Relaxed structures: Ga5AlP4As2

A uniaxial stress strained Ga5AlP4As2 along [11-20]. Positive strain is tensile. The atoms and the rest of the lattice relaxed, so that the only stress is the imposed one.

Ga5AlP4As2 (P3m1), -1.6% uniaxial strain along [11-20], relaxed in PBE (VASP):
{"group": "Cm", "cell": {"a": 6.87, "b": 3.885, "c": 19.671, "beta": 90.34}, "sites": [["Al", "2a", 0.1671, 0.5, 0.772], ["As", "2a", 0.1683, 0.5, 0.3892], ["As", "2a", 0.3318, 0, 0.61], ["Ga", "2a", 0.0002, 0, 0.4364], ["Ga", "2a", 0.1662, 0.5, 0.9007], ["Ga", "2a", 0.3327, 0, 0.227], ["Ga", "2a", 0.3336, 0, 0.1004], ["Ga", "2a", 0.5, 0.5, 0.5625], ["P", "2a", 0.0014, 0, 0.0573], ["P", "2a", 0.165, 0.5, 0.2698], ["P", "2a", 0.3352, 0, 0.73], ["P", "2a", 0.4984, 0.5, 0.9447]]}

Ga5AlP4As2 (P3m1), -0.8% uniaxial strain along [11-20], relaxed in PBE (VASP):
{"group": "Cm", "cell": {"a": 6.854, "b": 3.917, "c": 19.653, "beta": 90.17}, "sites": [["Al", "2a", 0.1669, 0.5, 0.7719], ["As", "2a", 0.1675, 0.5, 0.3893], ["As", "2a", 0.3326, 0, 0.6099], ["Ga", "2a", 0, 0, 0.5626], ["Ga", "2a", 0.0001, 0, 0.4364], ["Ga", "2a", 0.1664, 0.5, 0.9008], ["Ga", "2a", 0.333, 0, 0.227], ["Ga", "2a", 0.3335, 0, 0.1004], ["P", "2a", 0.0007, 0, 0.0574], ["P", "2a", 0.1658, 0.5, 0.2697], ["P", "2a", 0.3343, 0, 0.7301], ["P", "2a", 0.4992, 0.5, 0.9446]]}

Ga5AlP4As2 (P3m1), +0.8% uniaxial strain along [11-20], relaxed in PBE (VASP):
{"group": "Cm", "cell": {"a": 6.822, "b": 3.98, "c": 19.617, "beta": 90.18}, "sites": [["Al", "2a", 0.3336, 0, 0.7717], ["As", "2a", 0.1658, 0.5, 0.6097], ["As", "2a", 0.3344, 0, 0.3895], ["Ga", "2a", 0.0003, 0, 0.4362], ["Ga", "2a", 0.1662, 0.5, 0.2272], ["Ga", "2a", 0.1669, 0.5, 0.1002], ["Ga", "2a", 0.333, 0, 0.9008], ["Ga", "2a", 0.4999, 0.5, 0.5628], ["P", "2a", 0.0008, 0, 0.0575], ["P", "2a", 0.1677, 0.5, 0.7303], ["P", "2a", 0.3324, 0, 0.2696], ["P", "2a", 0.4991, 0.5, 0.9444]]}

Ga5AlP4As2 (P3m1), +1.6% uniaxial strain along [11-20], relaxed in PBE (VASP):
{"group": "Cm", "cell": {"a": 6.805, "b": 4.012, "c": 19.599, "beta": 90.35}, "sites": [["Al", "2a", 0.334, 0, 0.7716], ["As", "2a", 0.1648, 0.5, 0.6097], ["As", "2a", 0.3355, 0, 0.3896], ["Ga", "2a", 0.0006, 0, 0.4361], ["Ga", "2a", 0.1658, 0.5, 0.2273], ["Ga", "2a", 0.1672, 0.5, 0.1002], ["Ga", "2a", 0.3326, 0, 0.9008], ["Ga", "2a", 0.4996, 0.5, 0.5628], ["P", "2a", 0.0016, 0, 0.0576], ["P", "2a", 0.1687, 0.5, 0.7304], ["P", "2a", 0.3314, 0, 0.2696], ["P", "2a", 0.4982, 0.5, 0.9443]]}

Ga5AlP4As2 (P3m1), +1.6% uniaxial strain along [11-20], other dimensions held, relaxed in PBE (VASP):
{"group": "Cm", "cell": {"a": 6.839, "b": 4.012, "c": 19.636, "beta": 90.0}, "sites": [["Al", "2a", 0.3336, 0, 0.7715], ["As", "2a", 0.165, 0.5, 0.6097], ["As", "2a", 0.335, 0, 0.3896], ["Ga", "2a", 0.0002, 0, 0.4361], ["Ga", "2a", 0.1661, 0.5, 0.2273], ["Ga", "2a", 0.1671, 0.5, 0.1001], ["Ga", "2a", 0.3332, 0, 0.9009], ["Ga", "2a", 0.4998, 0.5, 0.5629], ["P", "2a", 0.0014, 0, 0.0575], ["P", "2a", 0.1682, 0.5, 0.7304], ["P", "2a", 0.3317, 0, 0.2696], ["P", "2a", 0.4989, 0.5, 0.9444]]}
